Relaxed structures: Ti2V2Si3Ge

A uniaxial stress strained Ti2V2Si3Ge along [100]. Positive strain is tensile. Indices refer to the conventional cell of the ordered crystal (Pm). The atoms and the rest of the lattice relaxed, so that the only stress is the imposed one.

Ti2V2Si3Ge (Pm), -2.4% uniaxial strain along [100], relaxed in r2SCAN (VASP):
{"group": "Pm", "cell": {"a": 4.789, "b": 3.657, "c": 6.411, "beta": 91.29}, "sites": [["Ge", "1a", 0.5361, 0, 0.2913], ["Si", "1a", 0.3424, 0, 0.7944], ["Si", "1b", 0.0562, 0.5, 0.7053], ["Si", "1b", 0.8643, 0.5, 0.2086], ["Ti", "1a", 0.8323, 0, 0.9261], ["Ti", "1b", 0.5684, 0.5, 0.577], ["V", "1a", 0.0597, 0, 0.4404], ["V", "1b", 0.3347, 0.5, 0.0568]]}

Ti2V2Si3Ge (Pm), -2.4% uniaxial strain along [100], relaxed in PBE (VASP):
{"group": "Pm", "cell": {"a": 4.814, "b": 3.685, "c": 6.428, "beta": 91.23}, "sites": [["Ge", "1a", 0.5352, 0, 0.2916], ["Si", "1a", 0.3434, 0, 0.7946], ["Si", "1b", 0.0554, 0.5, 0.7051], ["Si", "1b", 0.8652, 0.5, 0.2081], ["Ti", "1a", 0.8331, 0, 0.9258], ["Ti", "1b", 0.5679, 0.5, 0.5776], ["V", "1a", 0.0588, 0, 0.4403], ["V", "1b", 0.3349, 0.5, 0.0568]]}

Ti2V2Si3Ge (Pm), -1.2% uniaxial strain along [100], relaxed in r2SCAN (VASP):
{"group": "Pm", "cell": {"a": 4.848, "b": 3.649, "c": 6.384, "beta": 91.36}, "sites": [["Ge", "1a", 0.5372, 0, 0.2921], ["Si", "1a", 0.3416, 0, 0.7956], ["Si", "1b", 0.0568, 0.5, 0.7041], ["Si", "1b", 0.8636, 0.5, 0.2078], ["Ti", "1a", 0.8314, 0, 0.9245], ["Ti", "1b", 0.5694, 0.5, 0.5789], ["V", "1a", 0.0605, 0, 0.4383], ["V", "1b", 0.3335, 0.5, 0.0587]]}

Ti2V2Si3Ge (Pm), -1.2% uniaxial strain along [100], relaxed in PBE (VASP):
{"group": "Pm", "cell": {"a": 4.873, "b": 3.676, "c": 6.402, "beta": 91.3}, "sites": [["Ge", "1a", 0.5363, 0, 0.2925], ["Si", "1a", 0.3426, 0, 0.7957], ["Si", "1b", 0.0561, 0.5, 0.7039], ["Si", "1b", 0.8645, 0.5, 0.2073], ["Ti", "1a", 0.8322, 0, 0.9242], ["Ti", "1b", 0.5688, 0.5, 0.5795], ["V", "1a", 0.0598, 0, 0.4381], ["V", "1b", 0.3336, 0.5, 0.0588]]}

Ti2V2Si3Ge (Pm), +1.2% uniaxial strain along [100], relaxed in r2SCAN (VASP):
{"group": "Pm", "cell": {"a": 4.965, "b": 3.632, "c": 6.336, "beta": 91.48}, "sites": [["Ge", "1a", 0.5388, 0, 0.2931], ["Si", "1a", 0.3405, 0, 0.7973], ["Si", "1b", 0.0578, 0.5, 0.7023], ["Si", "1b", 0.8626, 0.5, 0.2069], ["Ti", "1a", 0.8299, 0, 0.9219], ["Ti", "1b", 0.5713, 0.5, 0.582], ["V", "1a", 0.0617, 0, 0.4344], ["V", "1b", 0.3314, 0.5, 0.0622]]}

Ti2V2Si3Ge (Pm), +1.2% uniaxial strain along [100], relaxed in PBE (VASP):
{"group": "Pm", "cell": {"a": 4.992, "b": 3.656, "c": 6.357, "beta": 91.44}, "sites": [["Ge", "1a", 0.538, 0, 0.2935], ["Si", "1a", 0.3416, 0, 0.7974], ["Si", "1b", 0.0569, 0.5, 0.7021], ["Si", "1b", 0.8636, 0.5, 0.2063], ["Ti", "1a", 0.8306, 0, 0.9216], ["Ti", "1b", 0.5708, 0.5, 0.5826], ["V", "1a", 0.0613, 0, 0.4341], ["V", "1b", 0.3313, 0.5, 0.0623]]}

Ti2V2Si3Ge (Pm), +2.4% uniaxial strain along [100], relaxed in r2SCAN (VASP):
{"group": "Pm", "cell": {"a": 5.024, "b": 3.622, "c": 6.314, "beta": 91.54}, "sites": [["Ge", "1a", 0.5395, 0, 0.2934], ["Si", "1a", 0.34, 0, 0.7979], ["Si", "1b", 0.0581, 0.5, 0.7017], ["Si", "1b", 0.8624, 0.5, 0.2066], ["Ti", "1a", 0.8291, 0, 0.9208], ["Ti", "1b", 0.5722, 0.5, 0.5833], ["V", "1a", 0.0621, 0, 0.4325], ["V", "1b", 0.3306, 0.5, 0.0638]]}

Ti2V2Si3Ge (Pm), +2.4% uniaxial strain along [100], relaxed in PBE (VASP):
{"group": "Pm", "cell": {"a": 5.051, "b": 3.645, "c": 6.338, "beta": 91.5}, "sites": [["Ge", "1a", 0.5385, 0, 0.2938], ["Si", "1a", 0.3412, 0, 0.798], ["Si", "1b", 0.0571, 0.5, 0.7016], ["Si", "1b", 0.8635, 0.5, 0.2061], ["Ti", "1a", 0.8297, 0, 0.9205], ["Ti", "1b", 0.5718, 0.5, 0.5838], ["V", "1a", 0.0618, 0, 0.4324], ["V", "1b", 0.3303, 0.5, 0.0638]]}

Ti2V2Si3Ge (Pm), +2.4% uniaxial strain along [100], other dimensions held, relaxed in r2SCAN (VASP):
{"group": "Pm", "cell": {"a": 5.024, "b": 3.641, "c": 6.358, "beta": 91.46}, "sites": [["Ge", "1a", 0.5388, 0, 0.2933], ["Si", "1a", 0.3401, 0, 0.7976], ["Si", "1b", 0.0582, 0.5, 0.702], ["Si", "1b", 0.8628, 0.5, 0.2067], ["Ti", "1a", 0.8292, 0, 0.9212], ["Ti", "1b", 0.5723, 0.5, 0.5829], ["V", "1a", 0.0614, 0, 0.4338], ["V", "1b", 0.3312, 0.5, 0.0626]]}

Ti2V2Si3Ge (Pm), +2.4% uniaxial strain along [100], other dimensions held, relaxed in PBE (VASP):
{"group": "Pm", "cell": {"a": 5.051, "b": 3.666, "c": 6.379, "beta": 91.4}, "sites": [["Ge", "1a", 0.538, 0, 0.2936], ["Si", "1a", 0.3412, 0, 0.7977], ["Si", "1b", 0.0572, 0.5, 0.7019], ["Si", "1b", 0.8639, 0.5, 0.2062], ["Ti", "1a", 0.8299, 0, 0.9209], ["Ti", "1b", 0.5717, 0.5, 0.5835], ["V", "1a", 0.0612, 0, 0.4335], ["V", "1b", 0.3309, 0.5, 0.0627]]}
